Relaxed structures from a DFT study of Ta on Ce's site in CeO2 (Fm-3m)

They can include metastable forms and reference structures, such as a clean host or a free molecule. Learned potentials proposed many of the starting structures, and made any amorphous part.

A periodic cell (Ce19O40Ta, charge +1), relaxed in r2SCAN:
60
Lattice="-2.7188 5.4377 8.1565 8.1565 5.4377 2.7188 -8.1565 5.4377 -2.7188" pbc="T T T"
Ta -8.141 5.453 -2.703
O -7.014 6.561 -1.579
O -4.161 6.802 -1.347
Ce -5.434 5.39 0
Ce 0.001 5.436 0.002
Ce -2.741 8.143 -0.048
Ce -2.7 2.708 0.053
O -1.127 9.767 1.116
O -4.073 4.062 1.345
O -6.789 6.823 1.273
O -1.35 6.916 1.345
O 1.338 3.971 1.351
O 4.026 4.085 1.358
O -1.361 4.17 1.399
O 1.398 6.717 1.361
O -4.08 6.777 1.393
O 1.452 9.416 1.435
O -3.986 9.491 1.366
Ce -0.042 2.731 2.743
Ce 2.737 5.411 2.727
Ce -2.726 5.465 2.737
Ce -5.439 8.156 2.719
Ce 0.052 8.167 2.703
Ce -2.715 10.932 2.714
O -1.353 6.799 4.043
O -1.373 9.512 3.985
O 1.393 4.102 4.083
O 1.349 6.816 4.075
O 4.049 6.776 4.076
O -6.887 9.495 4.075
O -4.111 9.538 4.074
O 1.358 9.537 4.108
O -1.365 12.234 4.122
O -4.069 12.25 4.084
O -1.343 4.078 4.169
O -4.081 6.822 4.166
O 6.728 6.914 4.177
O -9.764 9.769 4.308
Ce -0.002 5.489 5.445
Ce -2.68 8.165 5.422
Ce 2.724 8.159 5.437
Ce -5.453 10.844 5.435
Ce 0.011 10.913 5.418
Ce -2.767 13.6 5.451
O -1.282 6.913 6.713
O 1.393 6.777 6.798
O -4.056 9.39 6.809
O -6.752 9.515 6.805
O 1.357 9.5 6.806
O 4.085 9.539 6.758
O -1.352 9.605 6.758
O -4.107 12.131 6.8
O 1.362 12.218 6.769
O -1.365 12.35 6.819
O -3.849 6.529 7.031
Ce -0.008 8.152 8.113
Ce 2.721 10.822 8.156
Ce 0.019 13.59 8.2
O 3.953 9.368 9.408
O 1.448 12.243 9.502

A periodic cell (Ce19O40Ta, charge +2, atomic moments summing to 0.9 μB), relaxed in r2SCAN:
60
Lattice="-2.7188 5.4377 8.1565 8.1565 5.4377 2.7188 -8.1565 5.4377 -2.7188" pbc="T T T"
O -6.939 6.618 -1.517
O -4.144 6.794 -1.338
Ce -2.696 2.711 0.044
Ce -5.426 5.389 0.024
Ce -2.77 8.092 -0.002
O -1.11 9.742 0.948
O 1.35 4.003 1.34
O -6.796 6.821 1.301
O -4.063 4.053 1.374
O -1.359 4.141 1.407
O 4.054 4.076 1.352
O 1.383 6.736 1.354
O -4.084 6.768 1.409
O -1.365 6.884 1.37
O -3.991 9.485 1.365
O 1.462 9.439 1.46
Ce -0.01 2.739 2.738
Ce 2.733 5.417 2.721
Ce -5.449 8.165 2.724
Ce 0.056 8.154 2.7
Ce -2.715 10.912 2.692
Ce -2.721 5.451 2.756
O -1.378 9.512 3.926
O 1.396 4.103 4.083
O -1.348 6.799 4.087
O 1.363 6.809 4.071
O 4.087 6.776 4.076
O 6.822 6.856 4.103
O -6.919 9.513 4.084
O -4.12 9.536 4.081
O 1.357 9.524 4.118
O -4.06 12.237 4.074
O -1.367 12.235 4.082
O -1.338 4.066 4.177
O -4.088 6.825 4.155
O -9.844 9.754 4.315
Ce -0.01 5.489 5.448
Ce -2.687 8.171 5.413
Ce 2.721 8.155 5.448
Ce -5.452 10.851 5.438
Ce 0.009 10.898 5.411
Ce -2.727 13.56 5.431
O -1.355 9.583 6.733
O 1.368 6.794 6.801
O -1.349 6.866 6.808
O -4.051 9.395 6.813
O -6.746 9.514 6.813
O 1.355 9.524 6.806
O 4.072 9.524 6.815
O -4.106 12.155 6.8
O 1.355 12.233 6.774
O -1.362 12.332 6.796
O -3.887 6.522 6.981
Ce 0.004 8.17 8.125
Ce 2.679 10.882 8.132
Ta -2.652 5.595 8.173
Ce -2.719 10.871 8.153
Ce -0.006 13.601 8.206
O 3.937 9.369 9.421
O 1.422 12.249 9.503

A periodic cell (Ce38O78Ta, charge +1), relaxed in r2SCAN:
117
Lattice="-8.1565 5.4377 8.1565 -8.1565 -8.1565 5.4377 8.1565 5.4377 8.1565" pbc="T T T"
O -1.126 -1.122 1.117
Ce -2.722 0.049 2.722
O -1.361 -1.356 3.99
O 1.35 1.361 3.982
O -4.071 -4.066 4.058
O -4.081 -1.334 4.083
O -4.088 1.38 4.089
O -1.372 1.368 4.123
Ta -8.149 -8.147 5.448
Ce -5.437 -5.43 5.39
Ce -2.718 -2.711 5.426
Ce -5.443 0.011 5.442
Ce -0.006 0.001 5.433
Ce 2.699 2.711 5.412
Ce -2.746 2.73 5.457
O -7.028 -7.021 6.569
O -6.797 -4.158 6.794
O -4.079 -4.072 6.774
O -6.799 -1.357 6.798
O -4.08 -1.358 6.796
O -1.361 -1.358 6.796
O -6.796 1.445 6.8
O -4.08 1.357 6.821
O -1.364 1.359 6.813
O 1.352 1.36 6.754
O -4.187 4.08 6.803
O -1.414 4.082 6.801
O 1.32 4.08 6.795
O 4.017 4.08 6.788
O -7.048 4.313 7.033
Ce -8.206 -5.43 8.161
Ce -5.442 -2.728 8.15
Ce -8.155 0.005 8.156
Ce -2.72 -0.005 8.167
Ce -5.439 2.717 8.205
Ce -0.006 2.72 8.152
Ce -2.728 5.439 8.157
Ce 2.723 5.438 8.156
O -9.529 -4.065 9.519
O -6.813 -4.079 9.515
O -4.088 -4.099 9.504
O -6.797 -1.374 9.515
O -4.083 -1.383 9.511
O -9.515 -1.314 9.516
O -6.788 1.317 9.524
O -4.073 1.349 9.535
O -1.348 1.358 9.519
O 1.368 1.361 9.504
O -9.51 1.462 9.514
O -4.03 4.069 9.52
O -1.329 4.077 9.515
O 1.406 4.081 9.512
O 4.181 4.084 9.514
O -1.363 -1.36 9.598
O -6.706 3.991 9.604
Ce -2.724 -2.769 10.868
Ce -8.156 -2.712 10.877
Ce -10.858 0.028 10.867
Ce -5.415 -0.019 10.886
Ce 0.047 0.002 10.871
Ce -8.109 2.717 10.876
Ce -2.703 2.691 10.883
Ce 2.741 2.741 10.865
Ce -5.436 5.39 10.876
Ce 0.002 5.432 10.874
O -9.485 -1.357 12.235
O -6.75 -1.36 12.239
O -3.975 -1.363 12.235
O -12.187 -1.347 12.232
O -1.352 1.254 12.236
O -9.503 1.364 12.231
O -6.787 1.359 12.245
O 1.369 1.407 12.226
O -1.358 4.033 12.236
O -4.082 4.055 12.229
O 1.36 4.095 12.236
O -4.089 6.773 12.222
O -1.373 6.784 12.233
O 1.342 6.8 12.236
O -4.072 1.348 12.26
O -6.8 4.078 12.271
O -1.125 -1.608 12.467
Ce -8.162 0.001 13.598
Ce -2.72 0 13.646
Ce -5.437 2.709 13.61
Ce 0.002 2.714 13.595
Ce -2.725 5.421 13.585
Ce -0.053 8.151 13.592
O -1.478 9.404 14.836
O -12.336 -1.358 14.947
O -9.52 1.362 14.933
O -4.079 6.802 14.931
O -9.565 -1.363 14.951
O -6.83 -1.36 14.955
O -4.126 -1.358 14.964
O -1.449 -1.269 15.048
O -6.804 1.36 14.997
O -4.078 1.354 14.975
O -1.361 1.397 14.958
O -6.805 4.079 14.954
O -4.082 4.078 14.955
O -1.355 4.075 14.953
O -1.36 6.75 14.953
Ce -10.9 -0.009 16.292
Ce -5.457 0.009 16.34
Ce -8.163 2.72 16.317
Ce -2.725 2.735 16.323
Ce -5.438 5.448 16.298
Ce -2.724 8.154 16.259
O -9.525 1.353 17.619
O -6.801 4.08 17.64
O -4.073 6.808 17.649
O -4.089 1.384 17.685
O -4.084 4.101 17.678
O -6.806 1.36 17.771
Ce -5.44 2.769 19.034
O -6.705 4.175 20.308

A periodic cell (Ce38O78Ta, charge +2, atomic moments summing to 0.9 μB), relaxed in r2SCAN:
117
Lattice="-8.1565 5.4377 8.1565 -8.1565 -8.1565 5.4377 8.1565 5.4377 8.1565" pbc="T T T"
O -1.112 -1.139 0.926
Ce -2.716 0.051 2.703
O -1.352 -1.347 3.92
O 1.355 1.361 4.006
O -4.062 -4.063 4.065
O -4.069 -1.334 4.076
O -4.077 1.372 4.072
O -1.375 1.376 4.092
Ta -8.075 -8.009 5.449
Ce -5.419 -5.418 5.41
Ce -2.713 -2.713 5.42
Ce -5.427 0.002 5.437
Ce -0.002 0.004 5.423
Ce -2.745 2.73 5.448
Ce 2.698 2.71 5.417
O -6.943 -6.96 6.634
O -6.795 -4.132 6.794
O -4.073 -4.071 6.772
O -6.799 -1.351 6.794
O -4.075 -1.356 6.79
O -1.357 -1.359 6.765
O -6.791 1.438 6.79
O -4.079 1.365 6.814
O -1.363 1.359 6.795
O 1.348 1.353 6.759
O -4.211 4.086 6.804
O -1.42 4.083 6.8
O 1.328 4.08 6.794
O 4.035 4.069 6.774
O -7.112 4.3 7.029
Ce -5.446 -2.721 8.144
Ce -2.72 0.008 8.146
Ce -0.006 2.717 8.148
Ce 2.723 5.433 8.149
Ce -8.19 -5.422 8.169
Ce -8.159 0.001 8.154
Ce -5.446 2.727 8.208
Ce -2.726 5.44 8.161
O -9.527 -4.061 9.52
O -6.814 -4.075 9.514
O -4.093 -4.081 9.496
O -6.803 -1.362 9.511
O -4.088 -1.369 9.506
O -9.519 -1.315 9.515
O -6.796 1.338 9.517
O -4.082 1.357 9.527
O -1.353 1.355 9.514
O 1.357 1.351 9.505
O -9.522 1.452 9.524
O -4.031 4.069 9.52
O -1.329 4.074 9.513
O 1.408 4.076 9.508
O 4.18 4.072 9.515
O -1.374 -1.361 9.564
O -6.71 4.032 9.611
Ce -2.762 -2.724 10.835
Ce -8.159 -2.709 10.876
Ce -10.86 0.016 10.876
Ce -5.426 -0.008 10.884
Ce 0.037 0.003 10.866
Ce -8.097 2.713 10.87
Ce -2.704 2.692 10.878
Ce 2.734 2.734 10.873
Ce -5.42 5.396 10.891
Ce 0.006 5.421 10.865
O -9.497 -1.355 12.237
O -6.757 -1.362 12.238
O -3.992 -1.361 12.222
O -12.216 -1.343 12.233
O -1.347 1.24 12.234
O -9.494 1.367 12.243
O -6.784 1.362 12.237
O 1.376 1.381 12.221
O -1.353 4.022 12.236
O -4.074 4.058 12.234
O 1.366 4.081 12.234
O -4.076 6.782 12.235
O -1.353 6.77 12.228
O 1.358 6.791 12.23
O -4.065 1.347 12.258
O -6.794 4.075 12.282
O -1.155 -1.637 12.416
Ce -8.156 -0.002 13.601
Ce -2.714 -0.002 13.635
Ce -5.433 2.708 13.612
Ce 0.006 2.71 13.592
Ce -2.72 5.414 13.588
Ce -0.006 8.112 13.569
O -1.496 9.387 14.832
O -9.545 -1.364 14.949
O -6.802 -1.366 14.948
O -4.088 6.787 14.947
O -1.366 6.762 14.944
O -12.299 -1.355 14.955
O -4.081 -1.361 14.954
O -1.345 -1.322 14.978
O -4.075 1.345 14.968
O -9.515 1.362 14.959
O -6.802 1.358 14.996
O -1.365 1.375 14.958
O -6.81 4.071 14.975
O -4.081 4.07 14.957
O -1.351 4.071 14.953
Ce -10.892 -0.011 16.298
Ce -5.443 0.007 16.329
Ce -8.165 2.713 16.316
Ce -2.726 2.731 16.324
Ce -5.447 5.433 16.302
Ce -2.76 8.109 16.29
O -9.538 1.338 17.669
O -4.09 1.378 17.686
O -6.807 4.071 17.681
O -4.092 4.085 17.684
O -4.085 6.793 17.66
O -6.802 1.347 17.763
Ce -5.446 2.76 19.04
O -6.771 4.125 20.404

A periodic cell (Ce19O40Ta, charge +1), relaxed in HSE06:
60
Lattice="-2.7188 5.4377 8.1565 8.1565 5.4377 2.7188 -8.1565 5.4377 -2.7188" pbc="T T T"
O -7.02 6.531 -1.591
O -4.176 6.831 -1.328
Ta 0.012 0.014 0.01
Ce -2.709 2.721 0.047
Ce -5.432 5.383 0.009
Ce 0.005 5.436 0.003
Ce -2.747 8.132 -0.047
O -1.116 9.797 1.113
O 1.326 3.922 1.344
O -4.087 4.036 1.323
O -6.789 6.842 1.255
O -1.344 6.96 1.326
O 4.015 4.117 1.372
O -1.367 4.217 1.404
O 1.402 6.669 1.368
O -4.084 6.752 1.422
O -3.966 9.471 1.364
O 1.493 9.346 1.486
Ce 2.732 5.407 2.726
Ce -2.723 5.475 2.736
Ce 0.042 8.148 2.711
Ce -5.438 8.16 2.719
Ce -2.725 10.931 2.719
Ce -0.04 2.743 2.751
O -1.367 6.764 4.029
O -1.391 9.484 3.968
O 1.421 4.128 4.087
O 1.327 6.844 4.091
O 4.027 6.752 4.071
O -6.911 9.475 4.073
O -4.141 9.562 4.071
O 1.35 9.562 4.129
O -1.35 12.2 4.134
O -4.044 12.28 4.069
O -1.324 4.045 4.184
O -4.085 6.842 4.187
O 6.679 6.98 4.22
O -9.769 9.797 4.314
Ce 0.006 5.499 5.438
Ce -2.675 8.179 5.408
Ce 2.72 8.161 5.439
Ce -5.448 10.836 5.432
Ce 0.009 10.912 5.423
Ce -2.76 13.583 5.447
O -1.235 6.98 6.668
O 4.095 9.564 6.739
O 1.365 12.195 6.739
O 1.416 6.75 6.808
O -4.042 9.343 6.818
O 1.373 9.475 6.831
O -6.739 9.55 6.79
O -1.35 9.652 6.754
O -4.113 12.083 6.794
O -1.369 12.396 6.832
O -3.844 6.505 7.039
Ce -0.002 8.169 8.113
Ce 2.715 10.817 8.148
Ce 0.026 13.578 8.204
O 3.917 9.309 9.365
O 1.463 12.271 9.482

A periodic cell (Ce19O40Ta, net moment 1 μB), relaxed in HSE06:
60
Lattice="-2.7188 5.4377 8.1565 8.1565 5.4377 2.7188 -8.1565 5.4377 -2.7188" pbc="T T T"
Ta -8.154 5.435 -2.719
O -7.025 6.518 -1.623
O -4.193 6.837 -1.351
Ce -5.425 5.379 0.007
Ce 0.001 5.442 0
Ce -2.75 8.131 -0.041
Ce -2.713 2.728 0.057
O -1.094 9.801 1.137
O -6.826 6.805 1.194
O 1.319 3.904 1.314
O -4.086 4.017 1.336
O 4.007 4.114 1.349
O -1.306 6.975 1.319
O -3.905 9.512 1.321
O -1.365 4.23 1.413
O 1.418 6.65 1.366
O -4.011 6.695 1.354
O 1.518 9.328 1.485
Ce -0.042 2.748 2.75
Ce 2.744 5.407 2.724
Ce -2.724 5.472 2.739
Ce -5.436 8.16 2.72
Ce 0.058 8.153 2.713
Ce -2.725 10.939 2.73
O 1.364 4.185 4.022
O -1.353 6.765 4.007
O -1.371 9.479 3.968
O 4.021 6.752 4.081
O 1.334 6.863 4.086
O -6.968 9.51 4.117
O -4.08 9.623 4.136
O 1.361 9.565 4.135
O -4.05 12.299 4.071
O -1.345 4.041 4.189
O -4.047 6.803 4.247
O 6.666 6.995 4.24
O -1.363 12.201 4.152
O -9.777 9.797 4.303
Ce 0.009 5.5 5.427
Ce -2.675 8.185 5.408
Ce 2.72 8.157 5.438
Ce -5.46 10.845 5.433
Ce 0.007 10.908 5.419
Ce -2.774 13.591 5.445
O -1.228 6.99 6.638
O 4.079 9.564 6.742
O -1.352 9.665 6.745
O 1.418 6.751 6.796
O -4.036 9.342 6.842
O 1.37 9.453 6.821
O -6.723 9.552 6.808
O -4.135 12.089 6.791
O 1.295 12.13 6.805
O -1.411 12.411 6.838
O -3.848 6.519 7.065
Ce -0.005 8.164 8.102
Ce 2.709 10.815 8.151
Ce 0.034 13.566 8.199
O 3.926 9.329 9.392
O 1.477 12.274 9.509

A periodic cell (Ce19O40Ta, charge +2, net moment 1 μB), relaxed in DD-RSH-CAM:
60
Lattice="-2.7188 5.4377 8.1565 8.1565 5.4377 2.7188 -8.1565 5.4377 -2.7188" pbc="T T T"
O -6.967 6.542 -1.523
O -4.184 6.874 -1.288
Ce -5.438 5.373 0.028
Ce -2.805 8.066 0.04
Ce -2.713 2.742 0.054
O -1.111 9.805 0.917
O 1.328 3.9 1.326
O -4.09 4.001 1.338
O -6.777 6.875 1.259
O -1.373 4.238 1.41
O 4.031 4.159 1.376
O 1.387 6.63 1.366
O -4.08 6.719 1.446
O -1.36 6.973 1.361
O -3.952 9.429 1.395
O 1.53 9.303 1.539
Ce -0.011 2.735 2.733
Ce 2.737 5.402 2.715
Ce 0.066 8.12 2.723
Ce -5.454 8.177 2.726
Ce -2.732 10.931 2.692
Ce -2.727 5.456 2.765
O -1.411 9.436 3.896
O -3.995 12.296 4.038
O 1.446 4.159 4.081
O -1.377 6.713 4.077
O 4.034 6.72 4.055
O 1.31 6.869 4.107
O -6.961 9.459 4.068
O -4.165 9.595 4.086
O -1.337 12.157 4.107
O -1.297 3.988 4.195
O -4.107 6.883 4.186
O 6.735 6.969 4.162
O 1.348 9.582 4.167
O -9.845 9.813 4.316
Ce -2.675 8.181 5.403
Ce -5.449 10.841 5.443
Ce 0.023 10.9 5.412
Ce -2.664 13.52 5.385
Ce 0.011 5.506 5.456
Ce 2.73 8.164 5.454
O -1.35 9.676 6.719
O 1.364 12.175 6.73
O 1.425 6.746 6.823
O -1.285 6.968 6.752
O -4.029 9.311 6.831
O 1.374 9.474 6.843
O -6.724 9.603 6.796
O 4.084 9.578 6.773
O -4.118 12.065 6.788
O -1.364 12.423 6.81
O -3.885 6.474 6.973
Ta -2.675 5.575 8.148
Ce 0.017 8.186 8.133
Ce -2.725 10.864 8.15
Ce 2.66 10.912 8.096
Ce 0.006 13.599 8.228
O 3.895 9.276 9.35
O 1.448 12.331 9.456

A periodic cell (Ce19O40Ta, charge +1), relaxed in DD-RSH-CAM:
60
Lattice="-2.7188 5.4377 8.1565 8.1565 5.4377 2.7188 -8.1565 5.4377 -2.7188" pbc="T T T"
Ta -8.146 5.445 -2.711
O -7.029 6.504 -1.597
O -4.197 6.881 -1.31
Ce -2.754 8.132 -0.054
Ce -2.711 2.735 0.043
Ce -5.438 5.381 0.015
Ce 0.001 5.439 0
O -1.111 9.82 1.114
O -6.785 6.882 1.229
O 1.313 3.874 1.337
O -4.104 4.001 1.301
O -1.335 7.011 1.317
O 4.008 4.165 1.375
O -1.379 4.267 1.403
O 1.404 6.616 1.379
O -4.087 6.716 1.444
O -3.941 9.435 1.374
O 1.523 9.3 1.511
Ce 2.736 5.394 2.73
Ce -2.728 5.486 2.737
Ce 0.047 8.142 2.713
Ce -5.434 8.157 2.722
Ce -2.73 10.936 2.716
Ce -0.054 2.746 2.755
O -1.371 6.716 4.017
O -1.408 9.435 3.953
O 1.445 4.159 4.088
O 4.003 6.717 4.062
O 1.304 6.875 4.105
O -6.934 9.435 4.066
O -4.161 9.599 4.072
O -1.344 12.151 4.144
O -4.021 12.313 4.051
O -1.309 3.997 4.201
O -4.089 6.88 4.216
O 6.649 7.021 4.239
O 1.344 9.6 4.159
O -9.768 9.818 4.319
Ce 0.014 5.499 5.44
Ce -2.663 8.181 5.404
Ce 2.719 8.157 5.438
Ce -5.455 10.831 5.428
Ce 0.011 10.923 5.424
Ce -2.762 13.578 5.444
O -1.208 7.017 6.642
O 4.097 9.599 6.712
O 1.37 12.155 6.715
O 1.437 6.717 6.815
O -4.031 9.3 6.82
O -6.732 9.6 6.783
O -1.339 9.701 6.756
O -4.118 12.041 6.78
O -1.38 12.446 6.84
O 1.388 9.439 6.855
O -3.838 6.486 7.046
Ce -0.006 8.175 8.117
Ce 2.722 10.814 8.144
Ce 0.036 13.569 8.212
O 3.9 9.275 9.347
O 1.484 12.318 9.468

A periodic cell (Ce19O40Ta, net moment 1 μB), relaxed in DD-RSH-CAM:
60
Lattice="-2.7188 5.4377 8.1565 8.1565 5.4377 2.7188 -8.1565 5.4377 -2.7188" pbc="T T T"
O -7.025 6.496 -1.632
O -4.207 6.886 -1.334
Ce -5.429 5.378 0.012
Ce 0.002 5.44 0.001
Ce -2.754 8.126 -0.049
Ta 0.002 10.871 0
Ce -2.712 2.734 0.053
O -1.092 9.821 1.137
O -6.823 6.836 1.154
O 1.304 3.859 1.298
O -4.104 3.978 1.308
O -1.3 7.02 1.302
O -3.883 9.477 1.329
O 3.996 4.165 1.359
O -1.375 4.275 1.415
O 1.414 6.607 1.378
O -4.013 6.658 1.37
O 1.536 9.291 1.509
Ce 2.742 5.407 2.729
Ce -2.728 5.471 2.741
Ce 0.05 8.145 2.713
Ce -5.437 8.157 2.719
Ce -2.731 10.938 2.729
Ce -0.048 2.754 2.756
O -1.383 9.43 3.95
O 1.369 4.224 4.009
O -1.359 6.713 3.991
O 3.998 6.714 4.075
O 1.308 6.902 4.106
O -6.989 9.478 4.109
O -4.087 9.659 4.149
O -4.023 12.339 4.052
O -1.333 3.992 4.208
O 1.356 9.601 4.158
O -1.357 12.15 4.167
O -4.049 6.836 4.284
O 6.64 7.031 4.264
O -9.78 9.818 4.302
Ce 0.016 5.5 5.428
Ce -2.668 8.191 5.402
Ce 2.72 8.158 5.439
Ce -5.458 10.845 5.429
Ce 0.012 10.909 5.417
Ce -2.767 13.582 5.445
O -1.201 7.029 6.614
O 4.084 9.601 6.72
O -1.341 9.712 6.744
O 1.442 6.715 6.802
O 1.388 9.416 6.849
O -6.712 9.603 6.798
O -4.131 12.045 6.781
O 1.296 12.096 6.789
O -4.019 9.297 6.859
O -1.416 12.457 6.856
O -3.849 6.497 7.072
Ce -0.006 8.171 8.105
Ce 2.712 10.817 8.146
Ce 0.038 13.563 8.207
O 3.905 9.291 9.367
O 1.49 12.324 9.492

A periodic cell (Ce19O40Ta, charge +2, net moment 1 μB), relaxed in HSE06:
60
Lattice="-2.7188 5.4377 8.1565 8.1565 5.4377 2.7188 -8.1565 5.4377 -2.7188" pbc="T T T"
O -6.976 6.548 -1.557
O -4.02 4.104 -1.339
O -4.175 6.815 -1.326
Ce -5.44 5.363 0.029
Ce -2.796 8.073 -0.01
Ce -2.707 2.732 0.062
O -1.092 9.782 0.775
O 1.329 3.929 1.326
O -6.805 6.826 1.27
O -4.082 4.034 1.385
O 4.026 4.098 1.366
O -1.372 4.19 1.409
O -4.092 6.741 1.418
O 1.394 6.652 1.367
O -1.361 6.93 1.37
O -3.968 9.464 1.382
O 1.51 9.318 1.527
Ce -0.037 2.731 2.738
Ce 2.738 5.393 2.725
Ce 0.081 8.101 2.728
Ce -5.445 8.159 2.723
Ce -2.762 10.951 2.721
Ce -2.724 5.463 2.761
O -1.391 9.492 3.849
O 1.416 4.112 4.081
O -1.355 6.764 4.087
O 1.342 6.821 4.087
O 4.044 6.757 4.078
O -6.902 9.48 4.084
O -4.136 9.565 4.096
O -1.373 12.213 4.123
O -4.051 12.271 4.076
O -1.329 4.039 4.18
O -4.09 6.851 4.156
O 6.74 6.917 4.155
O 1.348 9.539 4.161
O -9.718 9.798 4.289
Ce 0.013 5.474 5.449
Ce -2.695 8.2 5.39
Ce 0.011 10.907 5.412
Ce -2.718 13.562 5.448
Ce 2.717 8.163 5.465
Ce -5.459 10.842 5.45
O -1.355 9.629 6.702
O 1.379 6.771 6.81
O -1.336 6.913 6.77
O -4.047 9.39 6.822
O 1.363 9.498 6.839
O 4.08 9.551 6.843
O -4.12 12.122 6.797
O 1.362 12.197 6.756
O -1.373 12.388 6.823
O -3.875 6.603 6.943
Ta -2.613 5.623 8.017
Ce 0.004 8.174 8.129
Ce 2.676 10.874 8.141
Ce -2.727 10.866 8.153
Ce 0.018 13.583 8.226
O 3.973 9.391 9.504
O 1.446 12.265 9.496

A periodic cell (Ce19O40Ta, charge +2, net moment 1 μB), relaxed in DD-RSH-CAM:
60
Lattice="-2.7188 5.4377 8.1565 8.1565 5.4377 2.7188 -8.1565 5.4377 -2.7188" pbc="T T T"
O -7.019 6.481 -1.572
O -4.202 6.867 -1.306
Ce -5.45 5.359 0.029
Ce -2.796 8.08 -0.007
Ce -2.715 2.749 0.063
O -1.073 9.831 0.778
O -6.794 6.868 1.245
O 1.321 3.859 1.319
O -4.099 4.005 1.365
O 4.037 4.141 1.374
O -1.378 4.251 1.401
O 1.392 6.585 1.376
O -4.084 6.713 1.428
O -1.356 6.986 1.36
O -3.944 9.433 1.394
O 1.554 9.242 1.562
Ce -0.05 2.728 2.739
Ce 2.744 5.392 2.727
Ce 0.076 8.09 2.735
Ce -5.442 8.158 2.72
Ce -2.773 10.965 2.729
Ce -2.728 5.471 2.761
O -1.411 9.446 3.846
O 1.435 4.156 4.087
O -1.371 6.713 4.08
O 4 6.724 4.068
O 1.316 6.861 4.105
O -6.901 9.43 4.075
O -4.148 9.599 4.098
O -4.029 12.306 4.058
O -1.311 3.987 4.179
O -4.099 6.887 4.163
O 6.655 7.003 4.224
O 1.344 9.582 4.185
O -1.367 12.167 4.157
O -9.686 9.802 4.262
Ce 0.033 5.465 5.438
Ce -2.697 8.207 5.38
Ce 0.014 10.906 5.416
Ce -2.708 13.55 5.44
Ce 2.713 8.166 5.464
Ce -5.462 10.836 5.451
O -1.35 9.653 6.701
O 1.368 12.148 6.737
O 1.394 6.727 6.813
O -1.334 6.921 6.76
O -4.041 9.369 6.823
O -6.726 9.596 6.81
O 4.086 9.588 6.833
O -4.13 12.109 6.785
O -1.381 12.42 6.841
O -3.878 6.606 6.94
O 1.375 9.45 6.863
Ta -2.596 5.61 7.951
Ce 0.008 8.174 8.134
Ce -2.729 10.866 8.149
Ce 2.68 10.874 8.133
Ce 0.029 13.573 8.231
O 4.002 9.397 9.519
O 1.457 12.311 9.475
